Computed properties of TiNb2Ni2Ru (I4/mmm)

TiNb2Ni2Ru was derived from TiTa2Ru3 (P4/mmm) by replacing Ta by Nb, then replacing 66.7% of the Ru by Ni in an ordered pattern.

How was it computed?
Structure relaxed by r2SCAN in a DFT program. Relaxed separately: the hybrid HSE06 and PBEsol.

Computing times, on virtual CPUs of a shared Intel Xeon server
Method | k-points | One run
r2SCAN | 7×7×7 | 2 min on 1 CPU
PBEsol | 7×7×7 | 64 s on 1 CPU
r2SCAN+rVV10 | 7×7×7 | 85 s on 1 CPU
HSE06 | 7×7×7 | 1.7 min on 12 CPUs
HSE12s | 7×7×7 | 2 min on 12 CPUs
One run is the wall time to compute the 12-atom cell from scratch, at fixed geometry with those k-points, plus any analysis of its bands, orbitals and charges, which differs between methods.

The properties listed below are for a state with no moment on Ni. HSE06 tends to make a metal's bands too wide and its moments too large, so a GGA is often nearer to measurement. The density of states is a broadened average over interpolated bands, and can be 20% or more from the value at the Fermi level itself.

Where are the atoms?
The crystal is tetragonal (I4/mmm). Its primitive cell in extended XYZ format, in Å:
12
Lattice="-2.8581 2.8581 0 -2.8581 -2.8581 0 2.8581 0 10.5074" pbc="T T T"
Ti 0 0 0
Ti -2.858 0 0
Ni -1.429 -1.429 5.254
Ni -1.429 1.429 5.254
Ni -1.429 -1.429 1.539
Ni -1.429 -1.429 8.968
Ru -1.429 1.429 1.575
Ru -1.429 1.429 8.933
Nb 0 0 3.458
Nb -2.858 0 3.458
Nb 0 0 7.05
Nb -2.858 0 7.05

What does the calculation predict?
Property | r2SCAN | HSE06 | PBEsol
Formation energy (eV/atom) | −0.289 | −0.292 | −0.289
Volume per atom (Å³) | 14.31 | 14.18 | 14.04
Bulk modulus (GPa) | n/a | n/a | 214
Density of states within 0.4 eV of E_F (states/eV per atom) | 0.79 | 0.57 | 0.83
Shear modulus (GPa) | n/a | n/a | 67
Debye temperature from elasticity (K) | n/a | n/a | 382

It has no band gap in r2SCAN, and the states at the Fermi level are mainly Nb d and Ni d. It has none in HSE06 or HSE12s either.

What is known of its stability?
At 0 K, r2SCAN finds no imaginary vibration at the zone centre.